Trigonal V2Mn3Si from first principles

V2Mn3Si was derived from Nb2Mn3Ge (R-3m) by replacing Ge by Si, then replacing Nb by V.

How was it computed?
The geometry is from r2SCAN (our DFT code, 500 eV cutoff) under symmetry constraints. Single-point runs followed with PBEsol+SOC (VASP). Values from PBEsol (our DFT code) follow a separate relaxation.

Computing times, on virtual CPUs of a shared AMD EPYC server
Method | k-points | One run
r2SCAN (our DFT code) | 9×9×9 | 96 s on 1 CPU
PBEsol (our DFT code) | 9×9×9 | 57 s on 1 CPU
PBEsol+SOC (VASP) | 9×9×9 | not given
r2SCAN+rVV10 (our DFT code) | 9×9×9 | 66 s on 1 CPU
PBEsol+DMFT (w2dynamics) | 12×12×12 | not given
One run is the wall time to compute the 6-atom cell from scratch, at fixed geometry with those k-points, plus any analysis of its bands, orbitals and charges, which differs between methods. DMFT's k-points and times are for primitive cells, which can have fewer atoms, and one run covers its bands and all the iterations of its loop.

r2SCAN tends to overstate a metal's moments. The formation energy's elemental references include antiferromagnetic fcc Mn. The density of states is a broadened average over interpolated bands, and can be 20% or more from the value at the Fermi level itself. Bulk V2Mn3Si was computed with parallel spins. At its relaxed geometry under PBEsol, one antiparallel start ends within 15 meV per magnetic atom, so the true order is left open. That test may not hold for r2SCAN, which finds much larger moments.

What does the calculation predict?
Property | Method and value
Formation energy (eV/atom) | PBEsol gives −0.330
Spin moment per atom (μB) | PBEsol gives 0.32, PBEsol+SOC gives 0.45
Volume per atom (Å³) | PBEsol gives 11.67
Bulk modulus (GPa) | PBEsol gives 244
Density of states at E_F (states/eV per atom) | PBEsol gives 1.32, PBEsol+SOC gives 1.18
Shear modulus (GPa) | PBEsol gives 106

The machine-learned potential SevenNet-l3i5 disagrees on the shear modulus, giving 75 GPa. The hybrid HSE06 in our DFT code has no result, as its electronic state failed the program's own checks. Dynamical mean-field theory (PBEsol+DMFT in w2dynamics; U = 6 eV and J = 0.76 eV on Mn d; U = 4.9 eV and J = 0.64 eV on V d) describes the paramagnet at 600 K. Such results depend on U and J. The paramagnet is a metal whose quasiparticles are damped, so its mass enhancement is rough. It has a mass enhancement of 2.2 and unscreened d moments of up to 1.1 μB.

What is known of its stability?
At 0 K, r2SCAN finds no imaginary vibration at the zone centre.

Where are the atoms?
The crystal is trigonal (R-3m). Its primitive cell in POSCAR format:
V2Mn3Si
1.0
2.4053 1.3887 3.8486
-2.4053 1.3887 3.8486
0 -2.7774 3.8486
Mn Si V
3 1 2
Direct
0 0 0.5
0.5 0 0
0 0.5 0
0 0 0
0.3737 0.3737 0.3737
0.6263 0.6263 0.6263